Hexagonal AgCuSe from first principles

This crystal was built from KCuSe (P63/mmc) by replacing K by Ag.

Method
VASP relaxed the cell in r2SCAN, with PBE PAW potentials (Cu, Se, Ag), a 500 eV cutoff, Gaussian smearing of 0.1 eV. A copy was also relaxed with PBEsol (VASP), the machine-learned potential PET-MAD-S 1.6 and LDA (Quantum ESPRESSO).

Computing times, on virtual CPUs of a shared Intel Xeon server
Method | k-points | One run
r2SCAN (VASP) | 10×10×4 | not given
PBEsol (VASP) | 10×10×4 | not given
LDA (Quantum ESPRESSO) | 10×10×4 | 1.8 min on 4 CPUs
TASK (VASP) | 10×10×4 | not given
HSE06 (VASP) | 10×10×4 | not given
PET-MAD-S 1.6 | n/a | under 1 s on 1 CPU
One run is the wall time to compute the 6-atom cell from scratch, at fixed geometry with those k-points, plus any analysis of its bands, orbitals and charges, which differs between methods. HSE06 (VASP) takes its exact exchange from every second k-point along each axis.

The cell's proportions changed by 39% as it relaxed. A machine-learned potential finds that this structure, once disturbed, distorts and gains at least 54 meV per atom. Optical values are for the mean permittivity over polarisations, from direct transitions, broadened by 0.1 eV or more, and lack excitons, local fields and phonons. They have a k-mesh of their own (16×16×6), which can leave them a few per cent off. In tests on known crystals, the index and extinction at 193 nm were typically 0.1 off, and at times 0.6. The density of states is a broadened average over interpolated bands, and can be 20% or more from the value at the Fermi level itself.

Structure
The crystal is hexagonal, P63/mmc (No. 194), with a = 4.118 Å, c = 7.394 Å. Its sites are Ag 2a (0, 0, 0); Cu 2c (1/3, 2/3, 1/4); Se 2d (2/3, 1/3, 1/4).

Stability
At 0 K, PBEsol finds it unstable, with imaginary vibration at the zone centre (down to 63i cm⁻¹).

Properties
Property | r2SCAN | PBEsol | PET-MAD-S 1.6 | LDA
Formation energy (eV/atom) | −0.067 | 0.016 | −0.051 | 0.055
Volume per atom (Å³) | 18.10 | 17.04 | 18.25 | 16.36
Reflectance at 589 nm (%) | 39.6 | 48.7 | n/a | n/a
Refractive index at 589 nm | 3.96 | 4.22 | n/a | n/a
Extinction coefficient at 193 nm | 2.13 | 2.26 | n/a | n/a
Density of states at E_F (states/eV per atom) | 0.04 | 0.04 | n/a | 0.04
Highest phonon at Γ (cm⁻¹) | n/a | 186 | 183 | n/a

It has no band gap in r2SCAN, and the states at the Fermi level are mainly Cu d and Se p. It has none in HSE06 either.

Experiment
A sample of this composition has been made, with a cell that fits Pmmn (quoted by Drenčaková et al., 2025).